Crystal record: In8P3Sb5 (C222)

The starting structure is that of InSb (I-4m2), with 3/8 of the Sb replaced by P in one ordered arrangement.

r2SCAN: meta-GGA DFT (VASP), gave the structure
HSE06: hybrid DFT (VASP), at the r2SCAN geometry
PBEsol: plane-wave DFT (VASP), relaxed for itself
SevenNet-l3i5: machine-learned potential, relaxed for itself

Computing times, on virtual CPUs of a shared AMD EPYC server
Method | k-points | One run
r2SCAN (VASP) | 10×10×1 | 4.5 min on 16 CPUs
PBEsol (VASP) | 10×10×1 | 3 min on 12 CPUs
MS0 (VASP) | 10×10×1 | 7.9 min on 12 CPUs
HSE06 (VASP) | 10×10×1 | 2.9 h on 16 CPUs
SevenNet-l3i5 | n/a | under 1 s on 1 CPU
One run is the wall time to compute the 16-atom cell from scratch, at fixed geometry with those k-points, plus any analysis of its bands, orbitals and charges, which differs between methods. HSE06 (VASP) takes its exact exchange from every second k-point along each axis.

A machine-learned potential finds that this structure, once disturbed, distorts and gains at least 52 meV per atom. The formation energy's elemental references include orthorhombic P. HSE06 tends to make a metal's bands too wide and its moments too large, so a GGA is often nearer to measurement. The density of states is a broadened average over interpolated bands, and can be 20% or more from the value at the Fermi level itself. The k-mesh alone can make changes of about 3% in the density of states, so its trend here is hardly resolved.

The crystal is orthorhombic, C222 (No. 21), with a = 3.202 Å, b = 7.864 Å, c = 31.780 Å. Its sites are P 4i (0, 0, 0.3868), 2c (0, 1/2, 1/2); In 4k (1/4, 1/4, 0.3331), 4k (1/4, 3/4, 0.1989), 4k (1/4, 1/4, 0.0663), 4k (1/4, 1/4, 0.5559); Sb 4j (0, 1/2, 0.2645), 4i (0, 0, 0.1326), 2b (0, 1/2, 0).

At 0 K, SevenNet-l3i5 finds it unstable, with imaginary vibration at the zone centre (down to 33i cm⁻¹). In r2SCAN it is unstable against its elements.

Method | Formation energy (eV/atom) | Volume per atom (Å³) | Density of states within 0.4 eV of E_F (states/eV per atom)
r2SCAN | 0.058 | 25.01 | 0.40
HSE06 | n/a | n/a | 0.35
PBEsol | 0.067 | 24.22 | 0.42
SevenNet-l3i5 | 0.062 | 25.62 | n/a

It has no band gap in r2SCAN. It has none in HSE06 either.